Ba4SnPbBi5 (Pm)

This crystal was built from Ba4Sn2Bi5 (P2/m) by replacing 50% of the Sn by Pb in an ordered pattern.

Structure relaxed by r2SCAN in a DFT program. Relaxed separately: the hybrid HSE06 and PBEsol.

Computing times, on virtual CPUs of a shared Intel Xeon server
Method | k-points | One run
r2SCAN | 4×7×4 | 5.2 min on 2 CPUs
PBEsol | 4×7×4 | 5.9 min on 1 CPU
r2SCAN+rVV10+SOC | 4×7×4 | 7.7 min on 6 CPUs
HSE06 | 4×7×4 | 4.4 min on 12 CPUs
HISS | 4×7×4 | 3.4 min on 16 CPUs
One run is the wall time to compute the 11-atom cell from scratch, at fixed geometry with those k-points, plus any analysis of its bands, orbitals and charges, which differs between methods.

r2SCAN: This metal's shear constants change too much with the k-mesh or smearing to give. HSE06 tends to make a metal's bands too wide and its moments too large, so a GGA is often nearer to measurement. The density of states is a broadened average over interpolated bands, and can be 20% or more from the value at the Fermi level itself.

The crystal is monoclinic (Pm). Its primitive cell in JSON:
{"lattice_angstrom": [[8.3244, 0.0, 0.0524], [0.0, 5.1543, 0.0], [-0.937, 0.0, 9.9355]], "species": ["Pb", "Sn", "Ba", "Ba", "Ba", "Ba", "Bi", "Bi", "Bi", "Bi", "Bi"], "fractional": [[0.412, 0.5, 0.3644], [0.5823, 0.5, 0.6353], [0.2501, 0.0, 0.6029], [0.744, 0.0, 0.4017], [0.2704, 0.0, 0.1219], [0.7318, 0.0, 0.8742], [0.0003, 0.5, 0.0005], [0.0385, 0.5, 0.3389], [0.946, 0.5, 0.6652], [0.3723, 0.5, 0.8737], [0.6522, 0.5, 0.1211]]}

Formation energy (eV/atom): r2SCAN gives −0.790, HSE06 gives −0.741, PBEsol gives −0.694
Volume per atom (Å³): r2SCAN gives 38.78, HSE06 gives 38.44, PBEsol gives 36.94
Bulk modulus (GPa): r2SCAN gives 32, PBEsol gives 35
Density of states within 0.4 eV of E_F (states/eV per atom): r2SCAN gives 0.45, HSE06 gives 0.38, PBEsol gives 0.49

It has no band gap in r2SCAN. It has none in HSE06 or HISS either.

At 0 K, PBEsol finds no imaginary vibration at the zone centre.